Crystal record: Ge5Si6C5 (Cm)

The starting structure is that of Ge (Fd-3m), with 3/8 of the Ge replaced by Si and 5/16 of the Ge replaced by C in one ordered arrangement.

Method
We optimised the atoms and lattice with plane-wave LDA, keeping the symmetry.

Computing times, on virtual CPUs of a shared Intel Xeon (Granite Rapids) server
Method | k-points | One run
LDA | 10×10×10 | 3.8 min on 6 CPUs
r2SCAN | 10×10×10 | 4 min on 4 CPUs
One run is the wall time to compute the 16-atom cell from scratch, at fixed geometry with those k-points, plus any analysis of its bands, orbitals and charges, which differs between methods.

A machine-learned potential finds that this structure, once disturbed, distorts and gains at least 55 meV per atom. The density of states is a broadened average over interpolated bands, and can be 20% or more from the value at the Fermi level itself. The formation energy's elemental references include diamond-cubic C.

Properties
Formation energy (eV/atom): LDA gives 0.461
Volume per atom (Å³): LDA gives 14.07
Density of states within 0.4 eV of E_F (states/eV per atom): LDA gives 0.13

It has no band gap in LDA. The tight-binding model GFN1-xTB disagrees on the volume per atom, giving 15.62 Å³. The machine-learned potential MACE-MPA-0 has no result, as it relaxes the crystal to another structure.

Stability
In LDA it is unstable against its elements.

Structure
The crystal is monoclinic (Cm). Its primitive cell in fractional coordinates:
a, b, c = 3.357, 7.668, 9.137 Å; α, β, γ = 84.43°, 100.59°, 102.64°
C 0.0472 0.2546 0.8398
C 0.6632 0.6067 0.7196
C 0.233 0.7146 0.7514
C 0.5383 0.7331 0.3434
C 0.1434 0.0767 0.2101
Si 0.6181 0.3913 0.8449
Si 0.2784 0.9293 0.6275
Si 0.8962 0.1235 0.6688
Si 0.7182 0.1998 0.2366
Si 0.4005 0.6475 0.1535
Si 0.3833 0.8291 0.9375
Ge 0.0115 0.0364 0.9865
Ge 0.8974 0.3277 0.467
Ge 0.5245 0.5421 0.5069
Ge 0.1202 0.8752 0.3651
Ge 0.7767 0.4622 0.0912